Relaxed structures: SmOBr

Films of SmOBr with (100) faces were cut to different thicknesses. Each has the bulk's composition, and bare surfaces. The in-plane lattice was held at the bulk's, and all atoms relaxed.

SmOBr (P4/nmm), spin-polarized, relaxed in PBEsol:
{"group": "P4/nmm", "origin": 2, "cell": {"a": 3.897, "c": 7.946}, "sites": [["Br", "2c", 0.25, 0.25, 0.3436], ["O", "2a", 0.25, 0.75, 0], ["Sm", "2c", 0.25, 0.25, 0.8527]]}

SmOBr (P4/nmm), spin-polarized, relaxed in r2SCAN:
{"group": "P4/nmm", "origin": 2, "cell": {"a": 3.929, "c": 8.373}, "sites": [["Br", "2c", 0.25, 0.25, 0.3326], ["O", "2a", 0.25, 0.75, 0], ["Sm", "2c", 0.25, 0.25, 0.8583]]}

The (100) surface of SmOBr (P4/nmm), 3.9 Å film, spin-polarized, relaxed in PBEsol:
6
Lattice="3.8968 0 0 0 7.9459 0 0 0 14.9484" pbc="T T F"
Br 1.948 4.791 6.035
O 0 0.602 6.73
Sm 1.948 1.451 7.404
Sm 0 6.495 7.544
O 1.948 7.344 8.218
Br 0 3.155 8.914

The (100) surface of SmOBr (P4/nmm), 3.9 Å film, spin-polarized, relaxed in r2SCAN:
6
Lattice="3.9287 0 0 0 8.3733 0 0 0 14.9484" pbc="T T F"
Br 1.964 5.288 6.031
O 0 0.585 6.681
Sm 1.964 1.437 7.42
Sm 0 6.936 7.529
O 1.964 7.788 8.268
Br 0 3.085 8.917

The (100) surface of SmOBr (P4/nmm), 5.8 Å film, spin-polarized, relaxed in PBEsol:
9
Lattice="3.8968 0 0 0 7.9459 0 0 0 16.8968" pbc="T T F"
O 0 0.178 6.467
Br 1.948 5.31 6.515
Sm 1.948 1.039 6.625
Br 0 2.718 8.448
Sm 0 6.6 8.448
O 1.948 7.853 8.448
Sm 1.948 1.039 10.272
O 0 0.178 10.43
Br 1.948 5.31 10.382

The (100) surface of SmOBr (P4/nmm), 7.8 Å film, spin-polarized, relaxed in PBEsol:
12
Lattice="3.8968 0 0 0 7.9459 0 0 0 18.8453" pbc="T T F"
O 0 0.64 6.518
Br 1.948 5.18 6.51
Sm 1.948 1.622 6.881
Sm 0 6.952 8.132
O 1.948 0.138 8.452
Br 0 2.773 8.796
Br 1.948 5.173 10.05
O 0 7.808 10.393
Sm 1.948 0.993 10.713
Sm 0 6.324 11.965
Br 0 2.766 12.335
O 1.948 7.305 12.327
